TiMoSe5 (Amm2)

This crystal was derived from TiMoO5 (Pm; itself made from Ta2O5 by substitution) by replacing O by Se.

How was it computed?
Structure relaxed by LDA in the program VASP. Relaxed separately: the machine-learned potential PET-MAD-S 1.6.

Computing times, on virtual CPUs of a shared server
Method | k-points | One run
LDA (VASP) | 9×9×9 | 2.9 min on 4 CPUs
r2SCAN (VASP) | 9×9×9 | 5.2 min on 8 CPUs
PET-MAD-S 1.6 | n/a | under 1 s on 1 CPU
One run is the wall time to compute the 7-atom cell from scratch, at fixed geometry with those k-points, plus any analysis of its bands, orbitals and charges, which differs between methods.

A machine-learned potential finds that this structure, once disturbed, distorts and gains at least 151 meV per atom. The density of states is a broadened average over interpolated bands, and can be 20% or more from the value at the Fermi level itself.

Where are the atoms?
{"space_group": "Amm2 (No. 38)", "abc_angstrom": [4.805, 4.816, 16.024], "angles": [90, 90, 90], "sites": [["Se", "2b", 0.5, 0, 0.8492], ["Se", "2b", 0.5, 0, 0.1509], ["Se", "2a", 0, 0, 0.3082], ["Se", "2a", 0, 0, 0.6901], ["Se", "2a", 0, 0, 0.0007], ["Ti", "2a", 0, 0, 0.1483], ["Mo", "2a", 0, 0, 0.8525]]}

What is known of its stability?
At 0 K, PET-MAD-S 1.6 finds it unstable, with imaginary vibration at the zone centre (down to 50i cm⁻¹).

What does the calculation predict?
Method | Formation energy (eV/atom) | Volume per atom (Å³) | Density of states at E_F (states/eV per atom)
LDA | −0.294 | 26.49 | 0.80
PET-MAD-S 1.6 | n/a | 27.59 | n/a

It has no band gap in LDA, and the states at the Fermi level are mainly Se p and Mo d.